Relaxed structures: GeO2

In GeO2, every Ge atom was replaced by Ti or Sn. Each began in the structure of GeO2, and the atoms and the lattice relaxed within its symmetry.

GeO2 (P3221), relaxed in LDA+U (SIESTA):
{"group": "P3_221", "cell": {"a": 4.778, "c": 5.639}, "sites": [["Ge", "3a", 0, 0.4399, "1/3"], ["O", "6c", 0.0558, 0.6779, 0.5886]]}

SnO2 (P3221), relaxed in LDA+U (SIESTA):
{"group": "P3_221", "cell": {"a": 4.918, "c": 6.016}, "sites": [["O", "6c", 0.0152, 0.6599, 0.0712], ["Sn", "3a", 0, 0.4047, "1/3"]]}

TiO2 (P3221), held on the lattice of GeO2, relaxed in PBEsol (VASP):
{"group": "P3_221", "cell": {"a": 4.988, "c": 5.692}, "sites": [["O", "6c", 0.0595, 0.6725, 0.5855], ["Ti", "3a", 0, 0.4276, "1/3"]]}

TiO2 (P3221), held on the lattice of GeO2, relaxed in LDA+U (SIESTA):
{"group": "P3_221", "cell": {"a": 4.779, "c": 5.639}, "sites": [["O", "6c", 0.0219, 0.6554, 0.59], ["Ti", "3a", 0, 0.4124, "1/3"]]}
